Computed properties of CdZn3S3Te (Imm2)

CdZn3S3Te was built from CdZn3Se3Te (R3m; itself made from CdZn3Se4 by substitution) by rearranging the Se and Te atoms into a pattern of space group Imm2, then replacing Se by S.

Method
VASP relaxed the cell in HSE06, with PBE PAW potentials (S, Zn, Cd, Te_GW), a 450 eV cutoff, Gaussian smearing of 0.02 eV, 25% exact exchange screened at 0.2 1/Å, and energies, forces and stresses corrected to twice the k-points along each axis by r2SCAN's change. A copy was also relaxed with r2SCAN (VASP).

Computing times, on virtual CPUs of a shared Intel Xeon server
Method | k-points | One run
HSE06 (VASP) | 2×2×2 | 6.1 min on 12 CPUs
r2SCAN (VASP) | 4×4×4 | 3.3 min on 16 CPUs
One run is the wall time to compute the 16-atom cell from scratch, at fixed geometry with those k-points, plus any analysis of its bands, orbitals and charges, which differs between methods. Semilocal runs correct the energies, forces and stresses of HSE06 (VASP) for a coarse k-mesh, and a single run's time leaves them out.

Spin-orbit coupling is left out of the properties listed below, though the crystal holds Te. The formation energy's elemental references include the S8 molecule. The HSE06 k-mesh is coarse, which can put its gap about 0.05 eV off.

Structure
The crystal is orthorhombic (Imm2). Its primitive cell in POSCAR format:
CdZn3S3Te
1.0
4.0213 -2.3345 6.6029
-4.0685 -2.3488 6.586
0.0001 -4.685 -6.5951
Zn S Te Cd
6 6 2 2
Direct
0.4706 0.0211 0.9789
0.9898 0.5019 0.4981
0.9965 0.0126 0.5186
0.4928 0.4814 0.9874
0.9965 0.4814 0.9874
0.4928 0.0126 0.5186
0.3582 0.8931 0.626
0.856 0.4016 0.1302
0.3582 0.374 0.1069
0.856 0.8698 0.5984
0.8809 0.3721 0.6279
0.3584 0.3721 0.6279
0.376 0.8734 0.1266
0.8607 0.8734 0.1266
0.9665 0.0252 0.9748
0.4899 0.5018 0.4982

Properties
Band gap (eV): HSE06 gives 1.38, r2SCAN gives 0.89
Formation energy (eV/atom): HSE06 gives −0.756, r2SCAN gives −0.773
Volume per atom (Å³): HSE06 gives 23.43, r2SCAN gives 23.09

In HSE06 the gap is direct in this ordered cell; the valence edge is mainly Te p; the conduction edge is mainly Zn s and S s. vdW-DF2 typically makes a semiconductor's gap 1.0 eV too narrow. VdW-DF2 in the program VASP disagrees on the band gap, giving 0.24 eV. PBEsol in the program VASP disagrees on the band gap, giving 0.39 eV.

Stability
At 0 K, the machine-learned potential PET-OMat-S finds no imaginary vibration at the zone centre.